Relaxed structures: Ge7Se6Te

Hydrostatic pressure was applied to Ge7Se6Te. The atoms and the lattice relaxed at each pressure.

Ge7Se6Te (C2/m), unstable to distortion according to a learned potential, relaxed in PBEsol (GPAW):
{"group": "C2/m", "cell": {"a": 17.281, "b": 3.967, "c": 9.695, "beta": 112.0}, "sites": [["Ge", "2c", 0, 0, 0.5], ["Ge", "4i", 0.0758, 0.5, 0.2274], ["Ge", "4i", 0.1464, 0, 0.9256], ["Ge", "4i", 0.2143, 0.5, 0.6448], ["Se", "4i", 0.0723, 0.5, 0.7137], ["Se", "4i", 0.145, 0, 0.437], ["Se", "4i", 0.2114, 0.5, 0.1425], ["Te", "2a", 0, 0, 0]]}

Ge7Se6Te (C2/m), unstable to distortion according to a learned potential, relaxed in LAK (VASP):
{"group": "C2/m", "cell": {"a": 18.639, "b": 4.09, "c": 10.224, "beta": 110.55}, "sites": [["Ge", "2c", 0, 0, 0.5], ["Ge", "4i", 0.0838, 0.5, 0.2137], ["Ge", "4i", 0.1435, 0, 0.9397], ["Ge", "4i", 0.1856, 0.5, 0.6147], ["Se", "4i", 0.0725, 0.5, 0.699], ["Se", "4i", 0.1382, 0, 0.4327], ["Se", "4i", 0.1984, 0.5, 0.124], ["Te", "2a", 0, 0, 0]]}

Ge7Se6Te (C2/m), unstable to distortion according to a learned potential, relaxed in LDA (CP2K):
{"group": "C2/m", "cell": {"a": 17.182, "b": 3.946, "c": 9.641, "beta": 112.02}, "sites": [["Ge", "2c", 0, 0, 0.5], ["Ge", "4i", 0.0762, 0.5, 0.228], ["Ge", "4i", 0.1465, 0, 0.9254], ["Ge", "4i", 0.214, 0.5, 0.6448], ["Se", "4i", 0.0724, 0.5, 0.7136], ["Se", "4i", 0.1449, 0, 0.437], ["Se", "4i", 0.2116, 0.5, 0.1428], ["Te", "2a", 0, 0, 0]]}

Ge7Se6Te (C2/m), at 1.5 GPa, relaxed in PBEsol (GPAW):
{"group": "C2/m", "cell": {"a": 17.152, "b": 3.938, "c": 9.621, "beta": 111.98}, "sites": [["Ge", "2c", 0, 0, 0.5], ["Ge", "4i", 0.0755, 0.5, 0.2277], ["Ge", "4i", 0.1464, 0, 0.9255], ["Ge", "4i", 0.2148, 0.5, 0.6452], ["Se", "4i", 0.0722, 0.5, 0.7137], ["Se", "4i", 0.1451, 0, 0.4372], ["Se", "4i", 0.2113, 0.5, 0.1425], ["Te", "2a", 0, 0, 0]]}

Ge7Se6Te (C2/m), at 1.5 GPa, relaxed in LAK (VASP):
{"group": "C2/m", "cell": {"a": 18.156, "b": 4.061, "c": 10.044, "beta": 111.53}, "sites": [["Ge", "2c", 0, 0, 0.5], ["Ge", "4i", 0.0847, 0.5, 0.2172], ["Ge", "4i", 0.1456, 0, 0.9352], ["Ge", "4i", 0.1932, 0.5, 0.6247], ["Se", "4i", 0.0738, 0.5, 0.7054], ["Se", "4i", 0.1409, 0, 0.4362], ["Se", "4i", 0.2047, 0.5, 0.1302], ["Te", "2a", 0, 0, 0]]}

Ge7Se6Te (C2/m), at 1.5 GPa, relaxed in LDA (CP2K):
{"group": "C2/m", "cell": {"a": 17.063, "b": 3.918, "c": 9.573, "beta": 112.01}, "sites": [["Ge", "2c", 0, 0, 0.5], ["Ge", "4i", 0.076, 0.5, 0.2282], ["Ge", "4i", 0.1465, 0, 0.9254], ["Ge", "4i", 0.2145, 0.5, 0.6452], ["Se", "4i", 0.0723, 0.5, 0.7136], ["Se", "4i", 0.145, 0, 0.4372], ["Se", "4i", 0.2116, 0.5, 0.1427], ["Te", "2a", 0, 0, 0]]}

Ge7Se6Te (C2/m), at 3 GPa, relaxed in PBEsol (GPAW):
{"group": "C2/m", "cell": {"a": 17.04, "b": 3.913, "c": 9.556, "beta": 111.99}, "sites": [["Ge", "2c", 0, 0, 0.5], ["Ge", "4i", 0.0754, 0.5, 0.2279], ["Ge", "4i", 0.1465, 0, 0.9254], ["Ge", "4i", 0.2151, 0.5, 0.6455], ["Se", "4i", 0.0723, 0.5, 0.7137], ["Se", "4i", 0.1452, 0, 0.4374], ["Se", "4i", 0.2111, 0.5, 0.1424], ["Te", "2a", 0, 0, 0]]}

Ge7Se6Te (C2/m), at 3 GPa, relaxed in LAK (VASP):
{"group": "C2/m", "cell": {"a": 17.818, "b": 4.032, "c": 9.902, "beta": 111.95}, "sites": [["Ge", "2c", 0, 0, 0.5], ["Ge", "4i", 0.0839, 0.5, 0.2211], ["Ge", "4i", 0.1457, 0, 0.9313], ["Ge", "4i", 0.2, 0.5, 0.6331], ["Se", "4i", 0.0743, 0.5, 0.7099], ["Se", "4i", 0.1424, 0, 0.4373], ["Se", "4i", 0.2085, 0.5, 0.1366], ["Te", "2a", 0, 0, 0]]}

Ge7Se6Te (C2/m), at 3 GPa, relaxed in LDA (CP2K):
{"group": "C2/m", "cell": {"a": 16.952, "b": 3.893, "c": 9.51, "beta": 112.01}, "sites": [["Ge", "2c", 0, 0, 0.5], ["Ge", "4i", 0.0758, 0.5, 0.2284], ["Ge", "4i", 0.1466, 0, 0.9254], ["Ge", "4i", 0.2148, 0.5, 0.6454], ["Se", "4i", 0.0723, 0.5, 0.7136], ["Se", "4i", 0.1451, 0, 0.4374], ["Se", "4i", 0.2114, 0.5, 0.1427], ["Te", "2a", 0, 0, 0]]}

Ge7Se6Te (C2/m), at 4.5 GPa, relaxed in r2SCAN (VASP) (doubtful):
{"group": "C2/m", "cell": {"a": 17.109, "b": 3.928, "c": 9.591, "beta": 111.97}, "sites": [["Ge", "2c", 0, 0, 0.5], ["Ge", "4i", 0.076, 0.5, 0.227], ["Ge", "4i", 0.1462, 0, 0.926], ["Ge", "4i", 0.2139, 0.5, 0.6445], ["Se", "4i", 0.0724, 0.5, 0.7136], ["Se", "4i", 0.145, 0, 0.4373], ["Se", "4i", 0.2114, 0.5, 0.1424], ["Te", "2a", 0, 0, 0]]}

Ge7Se6Te (C2/m), at 4.5 GPa, relaxed in PBEsol (GPAW):
{"group": "C2/m", "cell": {"a": 16.937, "b": 3.89, "c": 9.495, "beta": 111.99}, "sites": [["Ge", "2c", 0, 0, 0.5], ["Ge", "4i", 0.0753, 0.5, 0.2281], ["Ge", "4i", 0.1465, 0, 0.9254], ["Ge", "4i", 0.2153, 0.5, 0.6458], ["Se", "4i", 0.0723, 0.5, 0.7137], ["Se", "4i", 0.1452, 0, 0.4377], ["Se", "4i", 0.211, 0.5, 0.1423], ["Te", "2a", 0, 0, 0]]}

Ge7Se6Te (C2/m), at 4.5 GPa, relaxed in LAK (VASP):
{"group": "C2/m", "cell": {"a": 17.549, "b": 4.002, "c": 9.8, "beta": 111.97}, "sites": [["Ge", "2c", 0, 0, 0.5], ["Ge", "4i", 0.0812, 0.5, 0.2235], ["Ge", "4i", 0.1457, 0, 0.9287], ["Ge", "4i", 0.2057, 0.5, 0.6382], ["Se", "4i", 0.0739, 0.5, 0.7122], ["Se", "4i", 0.1436, 0, 0.4372], ["Se", "4i", 0.2102, 0.5, 0.1402], ["Te", "2a", 0, 0, 0]]}

Ge7Se6Te (C2/m), at 4.5 GPa, relaxed in LDA (CP2K):
{"group": "C2/m", "cell": {"a": 16.851, "b": 3.871, "c": 9.448, "beta": 112.01}, "sites": [["Ge", "2c", 0, 0, 0.5], ["Ge", "4i", 0.0757, 0.5, 0.2286], ["Ge", "4i", 0.1466, 0, 0.9252], ["Ge", "4i", 0.2151, 0.5, 0.6457], ["Se", "4i", 0.0723, 0.5, 0.7135], ["Se", "4i", 0.1452, 0, 0.4377], ["Se", "4i", 0.2113, 0.5, 0.1425], ["Te", "2a", 0, 0, 0]]}
